Relaxed structures from a DFT study of interstitial Pd in PbZrO3 (Pbam)

They can include metastable forms and reference structures, such as a clean host or a free molecule. Learned potentials proposed many of the starting structures, and made any amorphous part.

A periodic cell (48 O, 16 Pb, 1 Pd and 16 Zr atoms, charge +2), relaxed in DD-RSH-CAM:
81
Lattice="-5.9157 0 8.2202 5.9157 0 8.2202 0 11.8259 0" pbc="T T T"
O 0.095 0.102 2.013
O 0.108 2.93 2
Zr -1.392 7.344 2.027
O -0.252 9.071 2.036
Zr 1.432 4.55 2.051
O 0.001 5.938 2.101
Pb -1.778 4.213 3.973
O -1.379 1.687 4.124
O 1.644 4.286 4.124
O -1.628 7.691 4.096
Pb -1.137 10.053 4.131
O 1.24 10.173 4.102
Pb 1.872 7.419 4.199
Pb 1.348 1.631 4.773
O 3.008 5.901 5.883
O 2.915 0 6.088
Zr -1.535 1.378 6.125
Zr 4.378 1.369 6.148
O 3.101 3.036 6.082
O -2.894 5.878 6.05
O 0.085 6.028 6.132
Zr -1.433 7.328 6.138
Zr -4.378 10.304 6.108
Zr 1.52 10.337 6.147
O -3.03 0.027 6.213
O 0.065 0.085 6.171
O 0.148 2.912 6.243
Zr 1.403 4.564 6.195
O -3.148 8.738 6.244
O 2.721 8.69 6.177
O -0.248 9.06 6.18
O -2.847 3 6.308
Pb -4.536 1.518 7.505
Pb -1.872 4.123 8.101
Pb 4.829 10.194 8.128
O -1.286 1.66 8.221
O 4.466 1.679 8.193
Pb 4.191 4.016 8.236
O 1.762 4.378 8.222
O -4.204 4.48 8.205
O -1.669 7.502 8.217
O 4.217 7.511 8.213
Pb -4.048 7.621 8.183
Pb 1.806 7.699 8.235
O -4.666 10.141 8.205
O 1.296 10.119 8.213
Pb 1.092 1.645 8.336
Pb -1.137 10.062 8.262
O 0.033 0.025 10.114
Pd -4.384 1.514 10.245
O 0.225 2.833 10.247
O -2.918 2.939 10.221
Zr 1.454 4.542 10.243
O -3.135 8.744 10.192
O -0.236 9.028 10.249
O -3.002 0.018 10.268
O 2.969 0.008 10.264
Zr -1.471 1.392 10.284
Zr 4.39 1.412 10.279
O 3.203 3.137 10.26
O 0.11 6.006 10.347
Zr -1.414 7.292 10.268
O 2.7 8.7 10.255
Zr -4.406 10.275 10.277
Zr 1.556 10.426 10.275
O -2.918 5.902 10.462
O 2.981 5.944 10.529
Pb 1.847 7.463 12.108
Pb 1.159 1.83 12.234
O -1.249 1.583 12.306
O 1.695 4.182 12.316
O -1.632 7.679 12.323
Pb -1.153 10.025 12.261
O 1.239 10.204 12.305
Pb -1.9 4.312 12.477
O 0.171 2.869 14.332
O 0.005 5.944 14.3
Zr 1.435 4.579 14.365
Zr -1.404 7.34 14.396
O -0.249 9.053 14.392
O 0.021 0.021 14.523

A periodic cell (48 O, 16 Pb, 1 Pd and 16 Zr atoms, charge +1, net moment 1 μB), relaxed in DD-RSH-CAM:
81
Lattice="-5.9157 0 8.2202 5.9157 0 8.2202 0 11.8259 0" pbc="T T T"
O -0.188 9.005 1.848
O 0.203 2.852 1.93
Zr 1.407 4.538 2.03
Zr -1.412 7.386 2.068
O 0.003 5.949 2.156
O -0.037 11.806 2.324
Pd 2.958 0.008 4.109
O -1.375 1.779 4.109
Pb 0.946 1.874 4.106
O 1.638 4.182 4.108
Pb -1.905 4.455 4.101
Pb 1.876 7.484 4.114
O -1.659 7.708 4.109
O 1.365 10.102 4.108
Pb -1.087 10.451 4.11
O -2.951 5.913 5.835
O 2.966 5.91 5.843
O -0.037 11.806 5.895
O -2.953 0 6.035
O 0.011 5.954 6.061
O 2.959 0.004 6.245
Zr -1.569 1.444 6.162
Zr 4.425 1.487 6.219
Zr 1.408 4.535 6.186
Zr -1.41 7.384 6.15
Zr -4.353 10.399 6.162
Zr 1.486 10.357 6.218
O 0.2 2.853 6.29
O 2.742 8.734 6.341
O -2.783 3.078 6.385
O 3.153 3.09 6.362
O -3.154 8.745 6.363
O -0.19 9.007 6.366
O -1.182 1.31 8.188
Pb 1.161 1.635 8.158
Pb -1.834 4.292 8.197
Pb 4.082 4.29 8.238
O -4.162 4.652 8.218
O 1.754 4.652 8.22
O -1.761 7.204 8.217
O 4.155 7.202 8.219
Pb -4.091 7.549 8.197
Pb 1.826 7.548 8.241
Pb 4.752 10.21 8.164
O -4.735 10.516 8.187
O 1.18 10.517 8.248
O 4.734 1.31 8.25
Pb -4.756 1.638 8.274
Pb -1.162 10.213 8.277
O 0.178 2.843 10.062
O -2.758 3.095 10.078
O 3.139 3.084 10.059
O -3.169 8.739 10.092
O 2.767 8.75 10.069
O -2.956 0.005 10.192
Zr -1.49 1.487 10.219
O -0.21 8.992 10.152
Zr -4.43 10.357 10.22
Zr 4.347 1.442 10.275
Zr 1.406 4.458 10.288
Zr -1.413 7.307 10.25
Zr 1.564 10.397 10.275
O 2.96 0.002 10.402
O -0.005 5.898 10.376
O 0.042 0.04 10.542
O -2.954 5.914 10.594
O 2.961 5.915 10.603
Pb 1.079 1.389 12.325
O -1.367 1.735 12.329
O 1.656 4.13 12.328
Pb -1.883 4.387 12.32
Pb 1.897 7.404 12.338
O -1.64 7.657 12.329
Pb -0.954 9.961 12.33
O 1.369 10.058 12.328
O 0.044 0.04 14.114
O 0.002 5.902 14.281
Zr 1.408 4.457 14.368
Zr -1.411 7.305 14.408
O -0.213 8.994 14.503
O 0.175 2.845 14.598

A periodic cell (48 O, 16 Pb, 1 Pd and 16 Zr atoms), relaxed in DD-RSH-CAM:
81
Lattice="-5.9157 0 8.2202 5.9157 0 8.2202 0 11.8259 0" pbc="T T T"
O -0.225 9.003 1.81
O 0.196 2.858 1.91
Zr 1.407 4.534 2.04
O 0.006 5.956 2.147
Zr -1.427 7.378 2.052
Zr 1.482 10.378 2.067
O -0.033 11.814 2.339
O -1.438 1.754 4.109
Pb 0.948 1.815 4.105
O 1.657 4.206 4.108
Pb -1.908 4.429 4.101
Pb 1.836 7.511 4.115
O -1.651 7.736 4.109
O 1.115 9.867 4.108
Pb -1.144 10.358 4.108
O -2.946 5.908 5.81
O 2.985 5.888 5.929
O -0.033 11.813 5.88
O 0.013 5.961 6.071
O -2.95 11.822 6.143
O 2.961 -0.001 6.212
Zr -1.567 1.446 6.174
Zr 4.435 1.475 6.167
Zr 1.408 4.53 6.176
Zr -1.425 7.376 6.166
Zr -4.357 10.4 6.177
Zr 1.482 10.38 6.15
O 0.194 2.858 6.31
O 3.163 3.079 6.334
O 2.718 8.726 6.279
O -2.777 3.083 6.391
O -3.169 8.734 6.356
O -0.227 9.004 6.405
O -1.178 1.317 8.216
O 4.738 1.316 8.223
Pb 1.157 1.633 8.177
Pb -1.832 4.281 8.249
Pb 4.084 4.281 8.185
O -4.157 4.647 8.22
O 1.759 4.646 8.217
O -1.774 7.226 8.222
O 4.142 7.223 8.214
Pb -4.105 7.572 8.246
Pb 1.812 7.574 8.193
Pb -1.152 10.219 8.248
Pb 4.762 10.217 8.192
O -4.729 10.493 8.224
O 1.186 10.493 8.212
Pb -4.76 1.635 8.257
O 0.202 2.852 10.02
O -2.749 3.083 10.105
O 3.144 3.088 10.053
O 2.751 8.738 10.076
O -0.207 8.992 10.134
O -2.954 0.001 10.225
O -3.193 8.732 10.154
Zr 4.348 1.445 10.263
Zr -1.48 1.475 10.271
Zr 1.418 4.466 10.273
Zr -1.415 7.311 10.262
Zr 1.559 10.399 10.26
O 2.965 11.823 10.295
O 0.007 5.906 10.367
O 0.051 0.039 10.545
O -2.936 5.894 10.508
O 2.967 5.91 10.627
Pd -2.934 0.028 12.328
Pb 1.123 1.463 12.326
O -1.145 1.94 12.329
O 1.652 4.104 12.328
Pb -1.861 4.394 12.32
Pb 1.896 7.437 12.339
O -1.646 7.626 12.329
Pb -0.957 10.004 12.332
O 1.427 10.087 12.328
O 0.052 0.039 14.11
O 0.013 5.909 14.29
Zr 1.42 4.465 14.382
Zr -1.413 7.308 14.396
O -0.209 8.992 14.521
O 0.2 2.854 14.639

A periodic cell (48 O, 16 Pb, 1 Pd and 16 Zr atoms, charge -1, net moment 1 μB), relaxed in DD-RSH-CAM:
81
Lattice="-5.9157 0 8.2202 5.9157 0 8.2202 0 11.8259 0" pbc="T T T"
O -0.236 8.983 1.792
O 0.203 2.854 1.919
Zr 1.412 4.532 2.036
Zr -1.436 7.369 2.043
O 0.006 5.954 2.144
Zr 1.484 10.369 2.111
O -0.059 11.787 2.286
O -1.461 1.735 4.109
Pb 0.999 1.843 4.102
O 1.639 4.222 4.108
Pb -1.906 4.407 4.105
Pb 1.829 7.48 4.112
O -1.658 7.747 4.108
O 0.983 9.79 4.106
Pb -1.208 10.326 4.106
O -2.95 5.912 5.796
O 2.971 5.903 5.938
O -0.064 11.78 5.939
O 0.008 5.953 6.073
Zr 1.484 10.371 6.102
O -2.952 0 6.171
O 2.96 0.004 6.183
Zr -1.556 1.442 6.174
Zr 1.411 4.526 6.181
Zr -1.433 7.367 6.173
Zr -4.362 10.405 6.175
O 0.203 2.852 6.301
O 3.184 3.11 6.292
O 2.712 8.711 6.268
O -2.769 3.091 6.378
O -3.168 8.733 6.354
O -0.232 8.978 6.42
O -1.207 1.356 8.229
O 4.712 1.351 8.21
Pb -4.792 1.6 8.211
Pb 1.122 1.598 8.233
Pb 4.098 4.24 8.169
O -4.145 4.645 8.223
O 1.77 4.642 8.215
O -1.78 7.219 8.222
O 4.136 7.215 8.213
Pb 1.803 7.604 8.174
Pb -1.126 10.252 8.204
Pb 4.785 10.251 8.227
O -4.711 10.47 8.228
O 1.209 10.466 8.207
Pb -1.814 4.237 8.27
Pb -4.111 7.599 8.26
O 0.213 2.877 10.005
O -2.733 3.11 10.146
O 3.147 3.09 10.063
O 2.748 8.733 10.08
O -0.216 8.998 10.143
O -3.204 8.713 10.167
Zr 4.357 1.438 10.263
Zr -1.489 1.473 10.336
Zr 1.428 4.475 10.265
Zr -1.418 7.314 10.256
Zr 1.551 10.402 10.262
O -2.953 11.824 10.254
O 2.967 11.819 10.267
O 0.005 5.907 10.363
O 0.077 0.072 10.495
O -2.946 5.906 10.498
O 2.967 5.911 10.641
Pd -2.956 0.007 12.329
Pb 1.2 1.511 12.329
O -0.985 2.049 12.331
O 1.657 4.092 12.329
Pb -1.844 4.396 12.323
Pb 1.897 7.457 12.336
O -1.636 7.616 12.329
Pb -1.009 9.989 12.335
O 1.453 10.1 12.328
O 0.072 0.065 14.155
Zr -1.489 1.475 14.325
O 0.006 5.905 14.295
Zr 1.431 4.474 14.393
Zr -1.418 7.31 14.401
O -0.217 8.996 14.512
O 0.217 2.873 14.656

A periodic cell (48 O, 16 Pb, 1 Pd and 16 Zr atoms, charge -2), relaxed in DD-RSH-CAM:
81
Lattice="-5.9157 0 8.2202 5.9157 0 8.2202 0 11.8259 0" pbc="T T T"
Pd 1.209 1.443 1.801
O -0.363 3.278 1.981
Zr -1.404 7.332 2.01
O -0.322 11.537 2.012
O 0.07 5.953 2.291
O -0.053 8.85 2.271
Pb -1.511 4.294 3.661
Pb 1.61 7.366 3.686
Pb -1.094 10.241 3.829
O -1.274 1.604 4.101
O -1.714 7.509 4.142
O 1.295 10.42 4.11
O 1.504 4.101 4.155
Pb 1.596 1.635 4.359
Zr -1.441 1.456 6.065
Zr -1.38 7.348 6.146
Zr -4.392 10.339 6.107
Zr 1.541 10.375 6.142
O -3.018 0.039 6.241
Zr 4.326 1.436 6.158
Zr 1.456 4.482 6.165
O -3.003 5.926 6.227
O 0 5.911 6.225
O -2.969 2.938 6.323
O 3.064 3.08 6.322
O 2.862 5.983 6.337
O -3.133 8.736 6.253
O 2.806 8.783 6.347
O -0.108 8.921 6.278
O -0.119 11.721 6.278
O 3.047 11.696 6.303
O -0.021 2.942 6.427
Pb -4.407 1.539 7.473
Pb 4.433 4.144 7.928
Pb 1.847 7.445 7.909
Pb -1.782 4.357 7.984
Pb -4.114 7.522 8.023
Pb 4.772 10.312 7.957
Pb -1.157 10.411 7.96
O 4.328 1.617 8.247
Pb 1.087 1.829 8.221
O -4.267 4.483 8.247
O -1.756 7.35 8.24
O -4.603 10.205 8.233
O -1.363 1.398 8.261
O 1.516 4.257 8.277
O 4.234 7.457 8.262
O 1.232 10.359 8.254
Zr -1.735 1.449 10.248
Zr 4.343 1.432 10.231
O -2.452 3.443 10.187
Zr -4.421 4.311 10.233
Zr -4.345 10.437 10.224
Zr 1.518 10.376 10.239
O 0.133 2.756 10.316
Zr 1.438 4.519 10.273
O -0.175 5.799 10.34
Zr -1.452 7.422 10.257
O -3.202 8.664 10.344
O -0.201 9.006 10.332
O -2.513 11.302 10.273
O 2.989 5.84 10.438
O 2.838 8.799 10.365
O 2.792 0.112 10.456
O 2.873 2.932 10.549
O 0.011 0.021 10.61
O -3.05 5.949 10.588
Pb 1.319 1.59 11.869
Pb -1.542 4.547 11.938
Pb -1.246 10.39 11.973
Pb 1.885 7.644 12.207
O -1.711 1.539 12.341
O 1.333 4.368 12.343
O -1.592 7.431 12.347
O 1.37 10.11 12.354
Zr 1.418 4.554 14.303
Zr -1.424 7.385 14.326
O -0.018 0.009 14.54
O -0.06 5.911 14.516
O -0.127 8.947 14.536
O -0.002 2.952 14.602

A periodic cell (48 O, 16 Pb, 1 Pd and 16 Zr atoms, charge -3, net moment 1 μB), relaxed in DD-RSH-CAM:
81
Lattice="-5.9157 0 8.2202 5.9157 0 8.2202 0 11.8259 0" pbc="T T T"
Zr 1.432 4.5 2.034
Zr -1.42 7.332 2.008
O -0.28 9.008 1.982
O 0.025 0.034 2.101
O 0.172 2.874 2.084
O -0.012 5.914 2.173
Pb -1.186 10.052 3.932
Pb 1.055 1.759 4.01
Pb -1.892 4.434 4.048
O -1.942 1.636 4.086
O 1.683 4.12 4.136
Pb 1.824 7.556 4.127
O -1.66 7.727 4.107
O 1.061 9.955 4.124
Pd 3.018 0.028 4.265
O -2.908 5.859 5.833
O 2.985 5.892 5.896
Zr -1.473 1.494 6.04
O 0.038 5.979 6.048
Zr -4.347 10.421 6.123
Zr 1.526 10.395 6.141
Zr 4.404 1.453 6.187
Zr 1.409 4.535 6.19
Zr -1.438 7.361 6.195
O 2.719 8.7 6.2
O 3.178 3.104 6.284
O -0.187 8.952 6.277
O -2.814 3.027 6.407
O 0.09 2.978 6.399
O -3.102 8.791 6.387
O -2.871 11.79 6.386
O -0.027 11.801 6.363
O 3.008 11.801 6.503
Pb -4.646 1.566 8.05
Pb -1.345 10.488 7.98
O -1.254 1.644 8.237
O 4.643 1.722 8.236
Pb -1.724 4.018 8.224
Pb 4.156 4.085 8.218
O -4.251 4.522 8.234
O 1.738 4.547 8.226
O -1.73 7.279 8.233
O 4.17 7.376 8.216
Pb 1.69 7.79 8.171
O 1.393 10.106 8.213
Pb 4.858 10.222 8.178
Pb 1.042 1.619 8.277
Pb -4.157 7.82 8.261
O -4.652 10.15 8.252
O -2.948 11.823 9.455
O -2.766 3.062 10.148
O 3.164 3.145 10.114
O 2.973 11.817 10.1
O 0.229 2.847 10.2
Zr 1.415 4.488 10.242
Zr -1.44 7.306 10.232
O 2.708 8.67 10.223
O -3.172 8.757 10.207
Zr 1.524 10.445 10.236
O -0.024 11.805 10.177
Zr -1.671 1.325 10.322
Zr 4.369 1.433 10.296
O -0.141 8.906 10.32
Zr -4.256 10.548 10.349
O 0.031 5.935 10.409
O -2.943 5.884 10.577
O 2.967 5.909 10.662
Pb 1.839 7.55 12.127
Pb -1.083 9.939 12.228
Pb 1.193 1.792 12.302
O 1.678 4.097 12.33
O -1.681 7.681 12.339
O 1.635 10.238 12.325
O -1.118 1.77 12.356
Pb -1.886 4.314 12.367
O -0.008 5.902 14.284
O 0.242 2.855 14.444
Zr 1.447 4.531 14.426
Zr -1.426 7.308 14.402
O -0.166 8.959 14.509
O 0.095 0.054 14.596

A periodic cell (48 O, 16 Pb, 1 Pd and 16 Zr atoms, charge -4), relaxed in DD-RSH-CAM:
81
Lattice="-5.9157 0 8.2202 5.9157 0 8.2202 0 11.8259 0" pbc="T T T"
Zr 1.438 4.478 2.032
Zr -1.416 7.321 2.003
O -0.283 9.006 1.968
O 0.032 0.023 2.05
O 0.111 2.931 2.102
O 0.008 5.93 2.189
Pb 0.995 1.73 4.02
Pb -1.225 10.057 3.999
O -2.137 1.669 4.082
O 1.666 4.082 4.139
Pb -1.912 4.376 4.056
Pb 1.859 7.503 4.097
O -1.68 7.747 4.102
O 1.079 9.963 4.132
Pd 3.011 0.089 4.233
O -2.953 5.898 5.791
O 2.953 5.931 5.834
Zr -1.482 1.471 5.995
O 0.009 5.949 6.04
Zr 1.569 10.394 6.123
Zr 4.417 1.47 6.231
Zr 1.419 4.527 6.192
Zr -1.455 7.334 6.199
O 3.2 3.158 6.28
O 2.748 8.73 6.266
O -0.217 8.957 6.286
O -3.015 0.058 6.369
O 0.122 2.944 6.385
O -2.792 3.072 6.384
O -3.112 8.789 6.403
O -0.063 11.772 6.35
O 2.949 0.034 6.505
Pb -4.373 1.256 7.976
Pb -1.205 10.363 7.993
Pb 1.036 1.583 8.242
O -1.288 1.661 8.211
Pb -1.721 4.02 8.215
O -4.234 4.593 8.237
O 1.72 4.564 8.226
O -1.716 7.276 8.237
O 4.175 7.285 8.22
Pb -4.189 7.839 8.237
Pb 1.713 7.787 8.194
O 1.327 10.14 8.219
O -4.645 10.23 8.249
O 4.538 1.724 8.261
Pb 4.188 4.06 8.259
Pb 4.888 10.285 8.29
O -2.965 0.035 9.483
O -2.762 3.087 10.123
O 3.143 3.167 10.131
O 2.705 8.65 10.139
O 2.993 11.795 10.09
O 0.198 2.856 10.177
Zr 1.402 4.482 10.237
O -3.193 8.746 10.173
O -0.013 11.824 10.207
Zr -1.643 1.352 10.325
Zr 4.388 1.439 10.317
Zr -1.438 7.331 10.252
O -0.165 8.94 10.252
Zr 1.538 10.435 10.289
O 0.028 5.949 10.412
Zr -4.233 10.526 10.383
O -2.96 5.922 10.642
O 2.956 5.917 10.682
Pb 1.861 7.5 12.154
Pb -1.036 10.082 12.226
Pb 1.211 1.782 12.321
O 1.663 4.09 12.327
O -1.658 7.771 12.35
O 2.052 10.173 12.295
O -1.154 1.78 12.358
Pb -1.878 4.286 12.403
Zr 1.475 10.343 14.232
O -0.036 5.885 14.262
O 0.213 2.873 14.42
Zr 1.417 4.503 14.446
Zr -1.42 7.327 14.405
O 0.047 0.035 14.577
O -0.1 8.889 14.612

A periodic cell (48 O, 16 Pb, 1 Pd and 16 Zr atoms, charge -4), relaxed in DD-RSH-CAM:
81
Lattice="-5.9157 0 8.2202 5.9157 0 8.2202 0 11.8259 0" pbc="T T T"
O 0.186 0.112 1.827
O 0.195 6.149 1.925
O -0.1 8.996 2.131
Zr -1.527 1.436 2.178
O -0.034 3.02 2.185
Zr 1.509 4.295 2.215
Pb 0.837 1.057 4.101
O -2.154 2.017 4.104
Pd 2.928 2.552 4.084
Pb -1.732 4.314 4.078
O 0.929 4.937 4.104
Pb 1.169 7.127 4.067
O -1.245 7.433 4.113
Pb -1.195 9.959 4.117
O 1.309 10.521 4.105
O -3.036 8.783 5.829
O 3.09 5.849 5.86
Zr -1.55 1.437 6.026
O -0.027 3.011 6.037
Zr 1.509 4.296 5.989
O -2.883 5.893 6.027
O -0.109 9.01 6.094
O -2.912 11.801 6.054
Zr 4.349 1.443 6.152
Zr -1.493 7.324 6.222
O 2.987 8.863 6.191
Zr 1.513 10.255 6.203
Zr -4.355 10.354 6.159
O 0.17 0.121 6.34
O 0.19 6.132 6.309
O -2.902 3.065 6.425
O 3.134 11.675 6.384
O 2.966 2.92 6.717
Pb 4.504 10.261 7.805
Pb 1.116 1.242 8.136
O -1.224 1.639 8.145
Pb -1.781 4.021 8.147
Pb 1.311 7.001 8.127
O 1.653 4.716 8.164
O 4.429 7.468 8.194
O -1.484 7.559 8.239
O -4.322 10.288 8.184
O 1.513 10.323 8.243
Pb -4.81 1.253 8.251
O 4.688 1.656 8.293
Pb 4.138 4.033 8.288
O -4.288 4.698 8.274
Pb -4.631 6.985 8.272
Pb -1.433 10.131 8.536
O -2.941 2.916 9.737
O 3.018 3.086 10.032
O 0.113 0.111 10.059
O 0.218 6.146 10.072
O -2.752 11.642 10.078
Zr 1.434 4.454 10.245
Zr 4.418 7.354 10.194
O -0.19 9.129 10.202
Zr -4.4 10.253 10.213
Zr -1.557 1.399 10.258
Zr -1.471 7.334 10.318
O -2.935 8.844 10.266
Zr 1.565 10.384 10.259
O 0.053 2.98 10.376
O 3.024 11.803 10.373
O 3.032 5.91 10.451
O -2.827 5.842 10.562
O 2.869 8.784 10.592
Pb 1.203 1.717 12.249
O -1.145 1.182 12.329
O 1.697 4.27 12.33
Pb -1.536 4.714 12.328
Pb 1.726 7.54 12.307
O -1.206 7.765 12.322
Pb -1.22 10.097 12.267
O 1.146 10.287 12.322
O 0.035 2.961 14.297
Zr -1.468 7.352 14.339
Zr 1.428 4.429 14.4
O -0.157 9.081 14.477
O 0.201 6.111 14.557
O 0.041 0.04 14.678

A periodic cell (48 O, 16 Pb and 16 Zr atoms), relaxed in HSE06:
80
Lattice="-5.9157 0 8.2202 5.9157 0 8.2202 0 11.8259 0" pbc="T T T"
O -0.216 9.011 1.846
O 0.217 2.794 1.884
Zr 1.414 4.481 2.045
Zr -1.418 7.37 2.044
O -0.013 5.908 2.176
O -0.002 11.811 2.381
Pb 1.115 1.573 4
O -1.298 1.78 4.104
O 1.623 4.075 4.109
Pb -1.856 4.465 4.102
Pb 1.841 7.448 4.134
O -1.643 7.708 4.107
O 1.316 10.015 4.1
Pb -1.11 10.353 4.058
O -2.938 5.869 5.832
O 2.971 5.888 5.801
O -0.015 11.791 5.871
O 0.007 5.921 6.04
O -2.963 11.82 6.019
O 2.978 11.806 6.049
Zr -1.542 1.439 6.148
Zr -4.372 10.375 6.147
Zr 1.54 10.392 6.144
Zr 4.363 1.457 6.153
Zr 1.409 4.464 6.154
Zr -1.423 7.371 6.152
O 2.744 8.71 6.343
O 0.167 2.842 6.408
O -2.791 3.054 6.388
O 3.122 3.066 6.408
O -3.146 8.736 6.393
O -0.176 8.969 6.399
O -1.192 1.181 8.222
O 4.735 1.208 8.217
Pb -4.746 1.599 8.199
Pb 1.155 1.586 8.188
Pb -1.808 4.334 8.165
Pb 4.104 4.35 8.204
O -4.17 4.685 8.217
O 1.773 4.744 8.216
O -1.786 7.104 8.221
O 4.116 7.128 8.218
Pb -4.134 7.518 8.191
Pb 1.756 7.504 8.177
Pb -1.15 10.272 8.177
Pb 4.768 10.27 8.201
O -4.721 10.607 8.215
O 1.215 10.58 8.223
O 0.179 2.836 10.031
O 3.135 3.078 10.045
O -2.779 3.072 10.062
O -3.171 8.725 10.066
O 2.718 8.694 10.118
O -0.226 9.02 10.071
Zr -1.54 1.471 10.27
Zr 4.355 1.454 10.263
Zr 1.399 4.461 10.27
Zr -1.425 7.375 10.263
Zr -4.367 10.383 10.267
Zr 1.539 10.38 10.27
O 0.007 5.934 10.413
O -2.943 11.817 10.415
O 2.978 11.799 10.425
O 0.016 0.006 10.641
O -2.956 5.891 10.645
O 2.969 5.888 10.639
Pb 1.84 7.452 12.242
O -1.314 1.8 12.329
O 1.623 4.099 12.321
Pb -1.84 4.46 12.304
O -1.639 7.726 12.327
O 1.304 10 12.328
Pb -1.127 10.341 12.286
Pb 1.111 1.491 12.356
O 0.008 -0.001 14.039
O -0.014 5.907 14.267
Zr 1.4 4.467 14.366
Zr -1.416 7.376 14.377
O 0.187 2.818 14.595
O -0.187 8.991 14.624

A periodic cell (48 O, 16 Pb and 16 Zr atoms), relaxed in DD-RSH-CAM:
80
Lattice="-5.9157 0 8.2202 5.9157 0 8.2202 0 11.8259 0" pbc="T T T"
Zr 1.365 4.499 2.031
Zr -1.422 7.368 2.031
O -0.061 5.879 2.139
O 0.187 2.809 2.15
O -0.149 8.937 2.196
O -0.034 11.747 2.228
Pb -1.887 4.386 3.839
Pb -1.088 10.31 3.834
Pb 1.811 7.611 3.909
Pb 1.115 1.724 3.995
O -1.237 1.546 4.148
O 1.654 4.251 4.134
O -1.745 7.43 4.14
O 1.302 10.208 4.137
Zr 4.372 1.466 6.13
Zr 1.381 4.497 6.134
Zr -1.419 7.342 6.135
Zr -4.348 10.414 6.136
Zr 1.567 10.429 6.133
Zr -1.548 1.453 6.152
O 0.211 2.789 6.219
O -0.043 5.88 6.224
O 3.004 11.804 6.232
O -2.807 3.052 6.29
O 3.121 3.055 6.287
O -3.152 8.737 6.255
O 2.757 8.727 6.251
O -0.164 8.938 6.288
O -0.037 11.749 6.326
O -2.921 11.803 6.26
O -3.003 5.903 6.364
O 2.941 5.872 6.371
Pb 4.093 4.419 7.892
Pb -1.108 10.273 7.91
Pb -4.801 1.676 8.033
Pb -1.903 4.333 8.009
Pb -4.093 7.564 8
Pb 1.811 7.603 8.009
Pb 4.824 10.338 7.954
Pb 1.154 1.762 8.085
O -1.232 1.599 8.25
O 1.607 4.24 8.236
O -4.626 10.215 8.245
O 1.31 10.194 8.242
O 4.667 1.505 8.258
O -4.265 4.3 8.258
O -1.73 7.468 8.251
O 4.18 7.47 8.253
Zr 1.386 4.513 10.241
Zr -1.424 7.368 10.25
Zr -4.346 10.415 10.242
Zr 1.564 10.405 10.236
Zr -1.559 1.453 10.253
Zr 4.372 1.452 10.255
O 0.217 2.792 10.344
O -2.758 3.093 10.347
O -0.075 5.867 10.347
O -2.92 11.809 10.336
O 2.957 0.006 10.375
O 3.104 3.037 10.419
O 2.943 5.864 10.441
O -3.139 8.749 10.385
O 2.771 8.741 10.386
O -0.164 8.961 10.402
O -2.989 5.892 10.485
O 0.005 11.803 10.495
Pb -1.858 4.403 12.041
Pb 1.145 1.62 12.07
Pb -1.101 10.279 12.056
Pb 1.823 7.612 12.162
O -1.249 1.592 12.354
O 1.634 4.308 12.355
O -1.719 7.465 12.367
O 1.301 10.19 12.358
Zr 1.382 4.496 14.349
Zr -1.419 7.387 14.362
O 0.155 2.847 14.536
O -0.073 5.873 14.5
O -0.168 8.967 14.504
O 0.002 11.797 14.572
